Trigonal ScZn2BiO6 from first principles

The starting structure is a calculated one from the Alexandria database (agm004950686).

We optimised the atoms and lattice with plane-wave r2SCAN in our DFT code, keeping the symmetry. We then ran the hybrid HSE06 (our DFT code) on the result. For comparison we relaxed it with PBEsol (our DFT code).

Computing times, on virtual CPUs of a shared AMD EPYC server
Method | k-points | One run
r2SCAN (our DFT code) | 6×6×6 | 60 s on 1 CPU
PBEsol (our DFT code) | 6×6×6 | 35 s on 1 CPU
r2SCAN+D3(BJ)-ATM (our DFT code) | 6×6×6 | 36 s on 1 CPU
HSE06 (our DFT code) | 3×3×3 | 35 s on 1 CPU
DD-RSH-CAM (our DFT code) | 3×3×3 | 50 s on 1 CPU
RPA@r2SCAN (VASP) | n/a | not given
One run is the wall time to compute the 10-atom cell from scratch, at fixed geometry with those k-points, plus any analysis of its bands, orbitals and charges, which differs between methods. One run of DD-RSH-CAM (our DFT code) leaves out the run for its permittivity. The RPA's time for a cell covers about twenty starts of its program, on the primitive cell and several k-meshes, which count as one run.

Spin-orbit coupling is left out of the properties listed below, though the crystal holds Bi.

Property | r2SCAN | HSE06 | PBEsol
Band gap (eV) | 1.79 | 2.92 | 1.24
Formation energy (eV/atom) | −1.921 | n/a | −1.779
Volume per atom (Å³) | 11.66 | n/a | 11.62
Mean static permittivity | 20.2 | n/a | n/a
Bulk modulus (GPa) | n/a | n/a | 161
Harmonic-mean electron mass (m_e) | 0.357 | n/a | 0.305

In r2SCAN the gap is direct; the valence edge is mainly O p. The hybrid DD-RSH-CAM in our DFT code disagrees on the band gap, giving 4.04 eV. mBEEF in the program VASP has no result, as its relaxation didn't settle in 14 steps.

At 0 K, r2SCAN finds no imaginary vibration at the zone centre. The RPA's numerical error is about 5 meV per atom in a crystal with a clear gap and 15 in one without, or at times three times that, so it doesn't resolve smaller differences. In RPA@r2SCAN (VASP), at the r2SCAN geometry, this crystal's formation energy from the elements is −1.960 eV/atom.

data_ScZn2BiO6
_symmetry_space_group_name_H-M 'R3'
_symmetry_Int_Tables_number 146
_cell_length_a 5.319
_cell_length_b 5.319
_cell_length_c 14.277
_cell_angle_alpha 90
_cell_angle_beta 90
_cell_angle_gamma 120
loop_
_atom_site_label
_atom_site_fract_x
_atom_site_fract_y
_atom_site_fract_z
O1 0.027 0.365 0.2643
O2 0.3024 0.3058 0.0973
Sc1 0 0 0.4969
Zn1 0 0 0.2151
Zn2 0 0 0.7144
Bi1 0 0 0.9999

Sc has 6 O at 2.07 to 2.16 Å; Zn has 6 O at 2.00 to 2.33 Å; Bi has 6 O at 2.08 to 2.13 Å.